Relaxed structures: FePt

One point defect at a time was put into FePt: Fe vacancy; Pt vacancy. The perfect cell has 32 atoms. Its lattice was held, and the atoms relaxed.

FePt (Pmma), spin-polarized, relaxed in r2SCAN:
{"group": "Pmma", "cell": {"a": 4.331, "b": 2.73, "c": 4.69}, "sites": [["Fe", "2e", 0.25, 0, 0.8361], ["Pt", "2f", 0.25, 0.5, 0.3173]]}

A neutral Fe vacancy in FePt (Pmma), 32-atom cell, spin-polarized, relaxed in r2SCAN:
{"group": "Fmm2", "cell": {"a": 8.662, "b": 10.919, "c": 18.762}, "sites": [["Fe", "4a", 0, 0, 0.0843], ["Fe", "4a", 0, 0, 0.5832], ["Fe", "4a", 0, 0, 0.8336], ["Fe", "8b", 0.25, 0.25, 0.1662], ["Fe", "8b", 0.25, 0.25, 0.4165], ["Fe", "8c", 0, 0.2487, 0.8324], ["Fe", "8c", 0, 0.2493, 0.5842], ["Fe", "8d", 0.244, 0, 0.4142], ["Fe", "8d", 0.2479, 0, 0.167], ["Pt", "8c", 0, 0.1245, 0.7042], ["Pt", "8c", 0, 0.1246, 0.4536], ["Pt", "8c", 0, 0.1246, 0.2056], ["Pt", "8c", 0, 0.1248, 0.9534], ["Pt", "16e", 0.248, 0.124, 0.2971], ["Pt", "16e", 0.2496, 0.1247, 0.0454]]}

A neutral Fe vacancy in FePt (Pmma), 32-atom cell, spin-polarized, relaxed in PBEsol:
{"group": "Fmm2", "cell": {"a": 8.561, "b": 10.749, "c": 18.484}, "sites": [["Fe", "4a", 0, 0, 0.0846], ["Fe", "4a", 0, 0, 0.584], ["Fe", "4a", 0, 0, 0.8342], ["Fe", "8b", 0.25, 0.25, 0.1661], ["Fe", "8b", 0.25, 0.25, 0.4158], ["Fe", "8c", 0, 0.2483, 0.833], ["Fe", "8c", 0, 0.2497, 0.5845], ["Fe", "8d", 0.2478, 0, 0.4144], ["Fe", "8d", 0.2487, 0, 0.1664], ["Pt", "8c", 0, 0.1244, 0.4536], ["Pt", "8c", 0, 0.1246, 0.2059], ["Pt", "8c", 0, 0.1247, 0.705], ["Pt", "8c", 0, 0.1251, 0.9545], ["Pt", "16e", 0.2478, 0.1241, 0.2962], ["Pt", "16e", 0.2498, 0.1248, 0.5449]]}

A neutral Pt vacancy in FePt (Pmma), 32-atom cell, spin-polarized, relaxed in r2SCAN:
{"group": "Fmm2", "cell": {"a": 8.662, "b": 10.919, "c": 18.762}, "sites": [["Fe", "8c", 0, 0.1229, 0.4583], ["Fe", "8c", 0, 0.1253, 0.7109], ["Fe", "8c", 0, 0.1274, 0.9581], ["Fe", "8c", 0, 0.1278, 0.208], ["Fe", "16e", 0.2466, 0.1285, 0.7922], ["Fe", "16e", 0.2498, 0.1239, 0.0406], ["Pt", "4a", 0, 0, 0.0786], ["Pt", "4a", 0, 0, 0.5809], ["Pt", "4a", 0, 0, 0.8317], ["Pt", "8b", 0.25, 0.25, 0.1707], ["Pt", "8b", 0.25, 0.25, 0.42], ["Pt", "8c", 0, 0.2382, 0.3286], ["Pt", "8c", 0, 0.2498, 0.5789], ["Pt", "8d", 0.2425, 0, 0.417], ["Pt", "8d", 0.2475, 0, 0.1732]]}

A neutral Pt vacancy in FePt (Pmma), 32-atom cell, spin-polarized, relaxed in PBEsol:
{"group": "Fmm2", "cell": {"a": 8.561, "b": 10.749, "c": 18.484}, "sites": [["Fe", "8c", 0, 0.1239, 0.4586], ["Fe", "8c", 0, 0.1251, 0.2101], ["Fe", "8c", 0, 0.1257, 0.9583], ["Fe", "8c", 0, 0.1257, 0.7105], ["Fe", "16e", 0.2496, 0.1243, 0.5402], ["Fe", "16e", 0.2499, 0.1265, 0.292], ["Pt", "4a", 0, 0, 0.0795], ["Pt", "4a", 0, 0, 0.5809], ["Pt", "4a", 0, 0, 0.8312], ["Pt", "8b", 0.25, 0.25, 0.1705], ["Pt", "8b", 0.25, 0.25, 0.4193], ["Pt", "8c", 0, 0.2413, 0.3295], ["Pt", "8c", 0, 0.2498, 0.0798], ["Pt", "8d", 0.2423, 0, 0.4164], ["Pt", "8d", 0.249, 0, 0.1717]]}
